Monoclinic KRbLaYTe2S2 from first principles

This crystal was built from Rb2LaYTe4 (P2/m) by replacing 50% of the Rb by K in an ordered pattern, then replacing 50% of the Te by S in an ordered pattern.

How was it computed?
Structure relaxed by r2SCAN in our DFT code. Also run on that structure: G0W0@r2SCAN (VASP). Relaxed separately: PBEsol (our DFT code).

Computing times, on virtual CPUs of a shared AMD EPYC server
Method | k-points | One run
r2SCAN (our DFT code) | 4×6×3 | 53 s on 1 CPU
PBEsol (our DFT code) | 4×6×3 | 37 s on 1 CPU
r2SCAN+rVV10 (our DFT code) | 4×6×3 | 47 s on 1 CPU
HISS (our DFT code) | 2×4×2 | 84 s on 1 CPU
HSE06 (our DFT code) | 2×4×2 | 72 s on 1 CPU
G0W0@r2SCAN (VASP) | 2×4×2 | not given
evGW@r2SCAN (VASP) | 2×4×2 | not given
One run is the wall time to compute the 8-atom cell from scratch, at fixed geometry with those k-points, plus any analysis of its bands, orbitals and charges, which differs between methods. Semilocal runs correct the energies, forces and stresses of HISS (our DFT code) and HSE06 (our DFT code) for a coarse k-mesh, and a single run's time leaves them out.

The G0W0@r2SCAN gap is rough, as its basis and k-mesh aren't fully converged. Spin-orbit coupling is left out of the properties listed below, though the crystal holds Te. The formation energy's elemental references include the S8 molecule.

Where are the atoms?
The crystal is monoclinic (P2/m). Its primitive cell in POSCAR format:
KRbLaYTe2S2
1.0
7.6249 0 -0.2052
0 4.4108 0
-2.7608 0 8.1749
K Rb Y S Te La
1 1 1 2 2 1
Direct
0 0 0
0.5 0.5 0
0.5 0 0.5
0.2476 0 0.6713
0.7524 0 0.3287
0.2599 0.5 0.2757
0.7401 0.5 0.7243
0 0.5 0.5

What is known of its stability?
At 0 K, r2SCAN finds it unstable, with imaginary vibration at the zone centre (down to 37i cm⁻¹).

What does the calculation predict?
Property | r2SCAN | G0W0@r2SCAN | PBEsol
Band gap (eV) | 2.10 | 3.01 | 1.59
Formation energy (eV/atom) | −1.906 | n/a | −1.624
Volume per atom (Å³) | 34.05 | n/a | 32.73
Bulk modulus (GPa) | n/a | n/a | 32
Harmonic-mean hole mass (m_e) | 0.45 | n/a | 0.39

In r2SCAN the gap is direct; the valence edge is mainly Te p; the conduction edge is mainly Y d. evGW@r2SCAN tends to overestimate gaps. The self-consistent evGW@r2SCAN in the program VASP gives a band gap of 3.40 eV.